Relaxed structures: GeSi3

Films of GeSi3 with (001) faces were cut to different thicknesses. Hydrogen caps every broken bond. Indices refer to the conventional cell of the ordered crystal (P2/m). On the hexagonal axes of the simpler crystal in which Si and Ge aren't told apart, (001) is of the type {10-10}. The in-plane lattice was held at the bulk's, and all atoms relaxed.

GeSi3 (P2/m), relaxed in revPBE (GPAW):
{"group": "P2/m", "cell": {"a": 6.473, "b": 3.927, "c": 6.784, "beta": 90.02}, "sites": [["Ge", "2m", 0.0658, 0, 0.6717], ["Si", "2m", 0.4444, 0, 0.6679], ["Si", "2n", 0.0653, 0.5, 0.1619], ["Si", "2n", 0.4352, 0.5, 0.1655]]}

The (001) surface of GeSi3 (P2/m), 6.7 Å film, hydrogen-capped, relaxed in PBEsol (Quantum ESPRESSO):
12
Lattice="6.3778 0 0 0 3.8679 0 0 0 20.3306" pbc="T T F"
H 6.304 0 6.504
H 3.303 0 6.57
Ge 0.417 0 7.973
Si 2.814 0 7.996
Si 3.601 1.934 9.069
Si 5.96 1.934 9.074
Si 0.414 1.934 11.256
Si 2.773 1.934 11.262
Si 3.561 0 12.335
Ge 5.958 0 12.358
H 0.07 0 13.826
H 3.072 0 13.76

The (001) surface of GeSi3 (P2/m), 6.7 Å film, hydrogen-capped, relaxed in revPBE (GPAW):
12
Lattice="6.4727 0 0 0 3.9266 0 0 0 20.3306" pbc="T T F"
H 3.339 0 6.545
H 6.424 0 6.451
Ge 0.429 0 7.944
Si 2.862 0 7.974
Si 3.657 1.963 9.055
Si 6.046 1.963 9.062
Si 0.423 1.963 11.269
Si 2.813 1.963 11.275
Si 3.607 0 12.356
Ge 6.04 0 12.386
H 3.13 0 13.786
H 0.045 0 13.88

The (001) surface of GeSi3 (P2/m), 13.4 Å film, hydrogen-capped, relaxed in PBEsol (Quantum ESPRESSO):
20
Lattice="6.3778 0 0 0 3.8679 0 0 0 27.0235" pbc="T T F"
H 6.325 0 6.487
H 3.322 0 6.604
Ge 0.416 0 7.963
Si 2.812 0 8.023
Si 3.599 1.934 9.099
Si 5.957 1.934 9.063
Si 0.408 1.934 11.246
Si 2.773 1.934 11.298
Si 3.549 0 12.396
Ge 5.956 0 12.365
Si 2.824 0 14.627
Ge 0.417 0 14.658
Si 3.6 1.934 15.726
Si 5.965 1.934 15.777
Si 2.774 1.934 17.925
Si 0.416 1.934 17.961
Si 3.561 0 19
Ge 5.957 0 19.06
H 3.051 0 20.419
H 0.048 0 20.536

The (001) surface of GeSi3 (P2/m), 13.4 Å film, hydrogen-capped, relaxed in revPBE (GPAW):
20
Lattice="6.4727 0 0 0 3.9266 0 0 0 27.0235" pbc="T T F"
H 6.445 0 6.378
H 3.358 0 6.531
Ge 0.426 0 7.879
Si 2.858 0 7.953
Si 3.654 1.963 9.036
Si 6.042 1.963 8.995
Si 0.417 1.963 11.202
Si 2.812 1.963 11.263
Ge 6.043 0 12.343
Si 3.593 0 12.379
Si 2.875 0 14.645
Ge 0.425 0 14.681
Si 3.655 1.963 15.76
Si 6.051 1.963 15.822
Si 0.426 1.963 18.029
Si 2.814 1.963 17.987
Si 3.61 0 19.071
Ge 6.042 0 19.144
H 3.109 0 20.493
H 0.022 0 20.646

The (001) surface of GeSi3 (P2/m), 20.1 Å film, hydrogen-capped, relaxed in PBEsol (Quantum ESPRESSO):
28
Lattice="6.3778 0 0 0 3.8679 0 0 0 33.7164" pbc="T T F"
H 6.331 0 6.484
H 3.328 0 6.623
Ge 0.413 0 7.962
Si 2.809 0 8.039
Si 3.596 1.934 9.115
Si 5.955 1.934 9.062
Si 0.406 1.934 11.244
Si 2.77 1.934 11.315
Si 3.546 0 12.416
Ge 5.952 0 12.36
Ge 0.413 0 14.652
Si 2.821 0 14.65
Si 3.596 1.934 15.754
Si 5.961 1.934 15.768
Si 0.41 1.934 17.949
Si 2.775 1.934 17.963
Si 3.55 0 19.066
Ge 5.958 0 19.064
Si 2.825 0 21.3
Ge 0.419 0 21.356
Si 3.601 1.934 22.401
Si 5.965 1.934 22.472
Si 2.775 1.934 24.601
Si 0.416 1.934 24.655
Si 3.562 0 25.678
Ge 5.958 0 25.754
H 3.043 0 27.093
H 0.04 0 27.233

The (001) surface of GeSi3 (P2/m), 20.1 Å film, hydrogen-capped, relaxed in revPBE (GPAW):
28
Lattice="6.4727 0 0 0 3.9266 0 0 0 33.7164" pbc="T T F"
H 6.451 0 6.324
H 3.363 0 6.497
Ge 0.423 0 7.828
Si 2.855 0 7.917
Si 6.039 1.963 8.943
Si 3.651 1.963 9.001
Si 0.414 1.963 11.149
Si 2.809 1.963 11.229
Si 3.59 0 12.347
Ge 6.04 0 12.287
Ge 0.421 0 14.622
Si 2.871 0 14.618
Si 3.652 1.963 15.739
Si 6.047 1.963 15.757
Si 0.419 1.963 17.959
Si 2.814 1.963 17.978
Si 3.595 0 19.099
Ge 6.045 0 19.094
Ge 0.426 0 21.429
Si 2.876 0 21.369
Si 3.657 1.963 22.487
Si 6.052 1.963 22.568
Si 2.815 1.963 24.716
Si 0.427 1.963 24.773
Si 3.611 0 25.8
Ge 6.043 0 25.888
H 3.103 0 27.219
H 0.015 0 27.392
